Relaxed structures: BaMg2P2O8

In BaMg2P2O8, every Ba atom was replaced by Ca or Sr. Each began in the structure of BaMg2P2O8, and the atoms and the lattice relaxed within its symmetry.

BaMg2P2O8 (R-3), relaxed in r2SCAN+D4:
{"group": "R-3", "cell": {"a": 4.838, "c": 22.93}, "sites": [["Ba", "3a", 0, 0, 0], ["Mg", "6c", 0, 0, 0.1705], ["O", "6c", 0, 0, 0.3602], ["O", "18f", 0.012, 0.7025, 0.5514], ["P", "6c", 0, 0, 0.4261]]}

CaMg2P2O8 (R-3), relaxed in PBEsol:
{"group": "R-3", "cell": {"a": 4.822, "c": 20.575}, "sites": [["Ca", "3a", 0, 0, 0], ["Mg", "6c", 0, 0, 0.1756], ["O", "6c", 0, 0, 0.3433], ["O", "18f", 0.0147, 0.3749, 0.2243], ["P", "6c", 0, 0, 0.4167]]}

CaMg2P2O8 (R-3), relaxed in r2SCAN+D4:
{"group": "R-3", "cell": {"a": 4.798, "c": 20.536}, "sites": [["Ca", "3a", 0, 0, 0], ["Mg", "6c", 0, 0, 0.175], ["O", "6c", 0, 0, 0.3437], ["O", "18f", 0.0161, 0.6417, 0.2242], ["P", "6c", 0, 0, 0.4168]]}

SrMg2P2O8 (R-3), relaxed in r2SCAN+D4:
{"group": "R-3", "cell": {"a": 4.812, "c": 21.557}, "sites": [["Mg", "6c", 0, 0, 0.1725], ["O", "6c", 0, 0, 0.351], ["O", "18f", 0.0178, 0.3134, 0.5548], ["P", "6c", 0, 0, 0.4209], ["Sr", "3a", 0, 0, 0]]}

SrMg2P2O8 (R-3), held on the lattice of BaMg2P2O8, relaxed in r2SCAN:
{"group": "R-3", "cell": {"a": 4.849, "c": 23.141}, "sites": [["Mg", "6c", 0, 0, 0.1706], ["O", "6c", 0, 0, 0.3602], ["O", "18f", 0.013, 0.7035, 0.5517], ["P", "6c", 0, 0, 0.4258], ["Sr", "3a", 0, 0, 0]]}

SrMg2P2O8 (R-3), held on the lattice of BaMg2P2O8, relaxed in PBEsol:
{"group": "R-3", "cell": {"a": 4.854, "c": 22.907}, "sites": [["Mg", "6c", 0, 0, 0.1711], ["O", "6c", 0, 0, 0.3584], ["O", "18f", 0.0148, 0.3118, 0.5523], ["P", "6c", 0, 0, 0.4249], ["Sr", "3a", 0, 0, 0]]}

SrMg2P2O8 (R-3), held on the lattice of BaMg2P2O8, relaxed in r2SCAN+D4:
{"group": "R-3", "cell": {"a": 4.838, "c": 22.93}, "sites": [["Mg", "6c", 0, 0, 0.1708], ["O", "6c", 0, 0, 0.359], ["O", "18f", 0.0135, 0.3103, 0.5521], ["P", "6c", 0, 0, 0.4252], ["Sr", "3a", 0, 0, 0]]}
